Relaxed structures: CdHgSSe

One point defect at a time was put into CdHgSSe: Cd vacancy; Hg vacancy; Se-on-Hg antisite. The perfect cell has 36 atoms. Its lattice was held, and the atoms relaxed.

A neutral Cd vacancy in CdHgSSe (P3m1), 36-atom cell, relaxed in PBE:
{"group": "R3m", "cell": {"a": 12.921, "c": 21.141}, "sites": [["Cd", "3a", 0, 0, 0.2281], ["Cd", "3a", 0, 0, 0.5593], ["Cd", "18c", 0.0004, 0.3372, 0.5612], ["Hg", "9b", 0.1043, 0.2087, 0.7181], ["Hg", "9b", 0.1066, 0.5533, 0.0535], ["Hg", "9b", 0.1098, 0.2195, 0.0429], ["S", "9b", 0.1106, 0.2213, 0.9255], ["S", "9b", 0.111, 0.5555, 0.9301], ["S", "9b", 0.111, 0.5555, 0.262], ["Se", "3a", 0, 0, 0.0986], ["Se", "3a", 0, 0, 0.4309], ["Se", "3a", 0, 0, 0.7762], ["Se", "18c", 0.0038, 0.3357, 0.7648]]}

A neutral Hg vacancy in CdHgSSe (P3m1), 36-atom cell, relaxed in PBE:
{"group": "R3m", "cell": {"a": 12.921, "c": 21.141}, "sites": [["Cd", "9b", 0.2136, 0.1068, 0.6707], ["Cd", "9b", 0.2209, 0.4417, 0.6675], ["Cd", "9b", 0.2219, 0.4438, 0.0055], ["Hg", "3a", 0, 0, 0.1589], ["Hg", "3a", 0, 0, 0.4985], ["Hg", "18c", 0.0128, 0.3418, 0.4975], ["S", "3a", 0, 0, 0.0386], ["S", "3a", 0, 0, 0.3741], ["S", "3a", 0, 0, 0.7092], ["S", "18c", 0.0015, 0.3345, 0.3734], ["Se", "9b", 0.1985, 0.0992, 0.8739], ["Se", "9b", 0.2205, 0.441, 0.2075], ["Se", "9b", 0.2218, 0.1109, 0.2096]]}

A neutral Se-on-Hg antisite in CdHgSSe (P3m1), 36-atom cell, relaxed in PBE:
{"group": "R3m", "cell": {"a": 12.921, "c": 21.141}, "sites": [["Cd", "9b", 0.2129, 0.1064, 0.668], ["Cd", "9b", 0.2219, 0.4438, 0.6733], ["Cd", "9b", 0.2221, 0.1111, 0.3369], ["Hg", "3a", 0, 0, 0.1642], ["Hg", "3a", 0, 0, 0.4947], ["Hg", "18c", 0.0006, 0.3309, 0.1583], ["S", "3a", 0, 0, 0.0417], ["S", "3a", 0, 0, 0.3713], ["S", "3a", 0, 0, 0.7038], ["S", "18c", 0.0025, 0.3337, 0.3708], ["Se", "3a", 0, 0, 0.8687], ["Se", "9b", 0.2191, 0.4381, 0.5458], ["Se", "9b", 0.2213, 0.4425, 0.8759], ["Se", "9b", 0.2217, 0.4434, 0.2067]]}
